Computed properties of Ag3Cu3In2 (Pmm2)

Ag3Cu3In2 was modelled from Ag3Cu3Sn2 (Pmm2; itself made from Ag3Sn by substitution) by replacing Sn by In.

VASP relaxed the cell in PBE, with PBE PAW potentials (Cu, Ag, In_d), a 500 eV cutoff, Gaussian smearing of 0.1 eV. A copy was also relaxed with the machine-learned potential PET-OMat-S.

Computing times, on virtual CPUs of a shared server
Method | k-points | One run
PBE (VASP) | 8×6×7 | 3.2 min on 2 CPUs
PET-OMat-S | n/a | under 1 s on 1 CPU
One run is the wall time to compute the 8-atom cell from scratch, at fixed geometry with those k-points, plus any analysis of its bands, orbitals and charges, which differs between methods.

The density of states is a broadened average over interpolated bands, and can be 20% or more from the value at the Fermi level itself.

Method | Formation energy (eV/atom) | Volume per atom (Å³) | Bulk modulus (GPa) | Density of states at E_F (states/eV per atom)
PBE | 0.040 | 16.83 | n/a | 0.34
PET-OMat-S | 0.037 | 16.68 | 90 | n/a

It has no band gap in PBE.

At 0 K, PET-OMat-S finds no imaginary vibration in a supercell of 64 atoms. In PBE it is unstable against its elements.

The crystal is orthorhombic, Pmm2 (No. 25), with a = 4.587 Å, b = 5.851 Å, c = 5.017 Å. Its sites are Cu 1b (0, 1/2, 0.327), 2g (0, 0.270, 0.837); Ag 1c (1/2, 0, 0.684), 2h (1/2, 0.256, 0.162); In 1a (0, 0, 0.331), 1d (1/2, 1/2, 0.661).